Relaxed structures: Hf3Zr2S3Se7

One point defect at a time was put into Hf3Zr2S3Se7: Se-on-S antisite (site 3 of 3); Se vacancy (site 2 of 7); Zr vacancy (site 1 of 2). The perfect cell has 45 atoms. Its lattice was held, and the atoms relaxed.

Hf3Zr2S3Se7 (P3m1), relaxed in rVV10:
{"group": "P3m1", "cell": {"a": 3.767, "c": 30.442}, "sites": [["Hf", "1a", 0, 0, 0.2057], ["Hf", "1a", 0, 0, 0.4018], ["Hf", "1a", 0, 0, 0.5988], ["S", "1b", "1/3", "2/3", 0.2511], ["S", "1b", "1/3", "2/3", 0.6451], ["S", "1c", "2/3", "1/3", 0.5525], ["Se", "1b", "1/3", "2/3", 0.0536], ["Se", "1b", "1/3", "2/3", 0.4543], ["Se", "1b", "1/3", "2/3", 0.8492], ["Se", "1c", "2/3", "1/3", 0.1523], ["Se", "1c", "2/3", "1/3", 0.3493], ["Se", "1c", "2/3", "1/3", 0.7427], ["Se", "1c", "2/3", "1/3", 0.9471], ["Zr", "1a", 0, 0, 0.0004], ["Zr", "1a", 0, 0, 0.796]]}

A neutral Se-on-S antisite (site 3 of 3) in Hf3Zr2S3Se7 (P3m1), 45-atom cell, relaxed in r2SCAN+D3(BJ):
{"group": "P31m", "cell": {"a": 6.457, "c": 30.482}, "sites": [["Hf", "3c", 0, 0.3332, 0.5972], ["Hf", "3c", 0, 0.3333, 0.4005], ["Hf", "3c", 0, 0.3371, 0.7964], ["S", "1a", 0, 0, 0.3549], ["S", "2b", "1/3", "2/3", 0.3549], ["S", "2b", "1/3", "2/3", 0.7513], ["S", "3c", 0, 0.6667, 0.4462], ["Se", "1a", 0, 0, 0.1516], ["Se", "1a", 0, 0, 0.5458], ["Se", "1a", 0, 0, 0.7456], ["Se", "1a", 0, 0, 0.9482], ["Se", "2b", "1/3", "2/3", 0.1516], ["Se", "2b", "1/3", "2/3", 0.5458], ["Se", "2b", "1/3", "2/3", 0.9482], ["Se", "3c", 0, 0.6662, 0.6486], ["Se", "3c", 0, 0.6667, 0.0527], ["Se", "3c", 0, 0.6667, 0.256], ["Se", "3c", 0, 0.6691, 0.8483], ["Zr", "3c", 0, "1/3", 0.2038], ["Zr", "3c", 0, 0.3333, 0.0004]]}

A neutral Se-on-S antisite (site 3 of 3) in Hf3Zr2S3Se7 (P3m1), 45-atom cell, relaxed in rVV10:
{"group": "P31m", "cell": {"a": 6.525, "c": 30.442}, "sites": [["Hf", "3c", 0, 0.3332, 0.5971], ["Hf", "3c", 0, 0.3333, 0.4007], ["Hf", "3c", 0, 0.3374, 0.796], ["S", "1a", 0, 0, 0.3544], ["S", "2b", "1/3", "2/3", 0.3544], ["S", "2b", "1/3", "2/3", 0.7502], ["S", "3c", 0, 0.6667, 0.4469], ["Se", "1a", 0, 0, 0.1509], ["Se", "1a", 0, 0, 0.5446], ["Se", "1a", 0, 0, 0.7443], ["Se", "1a", 0, 0, 0.9472], ["Se", "2b", "1/3", "2/3", 0.1509], ["Se", "2b", "1/3", "2/3", 0.5446], ["Se", "2b", "1/3", "2/3", 0.9471], ["Se", "3c", 0, 0.666, 0.6496], ["Se", "3c", 0, 0.6667, 0.0536], ["Se", "3c", 0, "2/3", 0.2573], ["Se", "3c", 0, 0.6692, 0.8491], ["Zr", "3c", 0, "1/3", 0.2041], ["Zr", "3c", 0, 0.3333, 0.0004]]}

A neutral Se vacancy (site 2 of 7) in Hf3Zr2S3Se7 (P3m1), 45-atom cell, relaxed in r2SCAN+D3(BJ):
{"group": "P31m", "cell": {"a": 6.457, "c": 30.482}, "sites": [["Hf", "3c", 0, 0.6663, 0.7945], ["Hf", "3c", 0, 0.6667, 0.5983], ["Hf", "3c", 0, "2/3", 0.4012], ["S", "1a", 0, 0, 0.4469], ["S", "2b", "1/3", "2/3", 0.4469], ["S", "3c", 0, 0.3333, 0.7497], ["S", "3c", 0, 0.3333, 0.3556], ["Se", "1a", 0, 0, 0.2563], ["Se", "1a", 0, 0, 0.6498], ["Se", "1a", 0, 0, 0.8465], ["Se", "2b", "1/3", "2/3", 0.0538], ["Se", "2b", "1/3", "2/3", 0.2563], ["Se", "2b", "1/3", "2/3", 0.6498], ["Se", "2b", "1/3", "2/3", 0.8468], ["Se", "3c", 0, 0.3044, 0.9477], ["Se", "3c", 0, 0.3329, 0.1516], ["Se", "3c", 0, 0.3333, 0.547], ["Zr", "3c", 0, 0.6177, 0.9971], ["Zr", "3c", 0, 0.6665, 0.2042]]}

A neutral Se vacancy (site 2 of 7) in Hf3Zr2S3Se7 (P3m1), 45-atom cell, relaxed in rVV10:
{"group": "P31m", "cell": {"a": 6.525, "c": 30.442}, "sites": [["Hf", "3c", 0, 0.6662, 0.794], ["Hf", "3c", 0, 0.6667, 0.5981], ["Hf", "3c", 0, "2/3", 0.4013], ["S", "1a", 0, 0, 0.4476], ["S", "2b", "1/3", "2/3", 0.4476], ["S", "3c", 0, 0.3333, 0.7488], ["S", "3c", 0, 0.3333, 0.355], ["Se", "1a", 0, 0, 0.2575], ["Se", "1a", 0, 0, 0.6507], ["Se", "1a", 0, 0, 0.8472], ["Se", "2b", "1/3", "2/3", 0.055], ["Se", "2b", "1/3", "2/3", 0.2576], ["Se", "2b", "1/3", "2/3", 0.6507], ["Se", "2b", "1/3", "2/3", 0.8477], ["Se", "3c", 0, 0.3045, 0.9468], ["Se", "3c", 0, 0.3328, 0.1509], ["Se", "3c", 0, 0.3333, 0.5457], ["Zr", "3c", 0, 0.6172, 0.9972], ["Zr", "3c", 0, 0.6664, 0.2045]]}

A neutral Zr vacancy (site 1 of 2) in Hf3Zr2S3Se7 (P3m1), 45-atom cell, spin-polarized, relaxed in r2SCAN+D3(BJ):
{"group": "P31m", "cell": {"a": 6.457, "c": 30.482}, "sites": [["Hf", "1a", 0, 0, 0.3999], ["Hf", "1a", 0, 0, 0.5993], ["Hf", "1a", 0, 0, 0.798], ["Hf", "2b", "1/3", "2/3", 0.3999], ["Hf", "2b", "1/3", "2/3", 0.5993], ["Hf", "2b", "1/3", "2/3", 0.7976], ["S", "3c", 0, 0.3333, 0.4456], ["S", "3c", 0, 0.6667, 0.3542], ["S", "3c", 0, 0.6672, 0.7528], ["Se", "3c", 0, 0.3194, 0.0493], ["Se", "3c", 0, 0.3327, 0.253], ["Se", "3c", 0, 0.3333, 0.6508], ["Se", "3c", 0, 0.3342, 0.8499], ["Se", "3c", 0, 0.6658, 0.1484], ["Se", "3c", 0, 0.6667, 0.5479], ["Se", "3c", 0, 0.6812, 0.9508], ["Zr", "1a", 0, 0, 0.2005], ["Zr", "2b", "1/3", "2/3", 0.2008], ["Zr", "2b", "1/3", "2/3", 0.9999]]}

A neutral Zr vacancy (site 1 of 2) in Hf3Zr2S3Se7 (P3m1), 45-atom cell, spin-polarized, relaxed in rVV10 (doubtful):
{"group": "P31m", "cell": {"a": 6.525, "c": 30.442}, "sites": [["Hf", "1a", 0, 0, 0.3998], ["Hf", "1a", 0, 0, 0.5994], ["Hf", "1a", 0, 0, 0.798], ["Hf", "2b", "1/3", "2/3", 0.3998], ["Hf", "2b", "1/3", "2/3", 0.5994], ["Hf", "2b", "1/3", "2/3", 0.7978], ["S", "3c", 0, 0.3333, 0.4462], ["S", "3c", 0, 0.6667, 0.3534], ["S", "3c", 0, 0.6671, 0.7523], ["Se", "3c", 0, 0.3236, 0.0503], ["Se", "3c", 0, 0.3328, 0.2538], ["Se", "3c", 0, 0.3333, 0.652], ["Se", "3c", 0, 0.334, 0.8513], ["Se", "3c", 0, 0.6659, 0.147], ["Se", "3c", 0, 0.6667, 0.5468], ["Se", "3c", 0, 0.6775, 0.9495], ["Zr", "1a", 0, 0, 0.2003], ["Zr", "2b", "1/3", "2/3", 0.2005], ["Zr", "2b", "1/3", "2/3", 0.9997]]}
